Relaxed structures: Sc2CS

Biaxial strain was applied to Sc2CS in the (0001) plane. Positive strain is tensile. Indices refer to the conventional cell of the ordered crystal (P3m1). The atoms and the rest of the lattice relaxed, so that the only stress is the imposed one.

Sc2CS (P3m1), -0.75% biaxial strain in the (0001) plane, relaxed in PBE (Quantum ESPRESSO):
{"group": "P3m1", "cell": {"a": 3.774, "c": 6.449}, "sites": [["C", "1a", 0, 0, 0.3697], ["S", "1b", "1/3", "2/3", 0.8698], ["Sc", "1a", 0, 0, 0.0517], ["Sc", "1b", "1/3", "2/3", 0.4588]]}

Sc2CS (P3m1), -1.5% biaxial strain in the (0001) plane, relaxed in PBE (Quantum ESPRESSO):
{"group": "P3m1", "cell": {"a": 3.746, "c": 6.497}, "sites": [["C", "1a", 0, 0, 0.3688], ["S", "1b", "1/3", "2/3", 0.8683], ["Sc", "1a", 0, 0, 0.0531], ["Sc", "1b", "1/3", "2/3", 0.4598]]}

Sc2CS (P3m1), -2.25% biaxial strain in the (0001) plane, relaxed in PBE (Quantum ESPRESSO):
{"group": "P3m1", "cell": {"a": 3.717, "c": 6.543}, "sites": [["C", "1a", 0, 0, 0.3679], ["S", "1b", "1/3", "2/3", 0.867], ["Sc", "1a", 0, 0, 0.0543], ["Sc", "1b", "1/3", "2/3", 0.4608]]}

Sc2CS (P3m1), -2.25% biaxial strain in the (0001) plane, other dimensions held, relaxed in PBE (Quantum ESPRESSO):
{"group": "P3m1", "cell": {"a": 3.717, "c": 6.398}, "sites": [["C", "1a", 0, 0, 0.3706], ["S", "1b", "1/3", "2/3", 0.8667], ["Sc", "1a", 0, 0, 0.052], ["Sc", "1b", "1/3", "2/3", 0.4607]]}
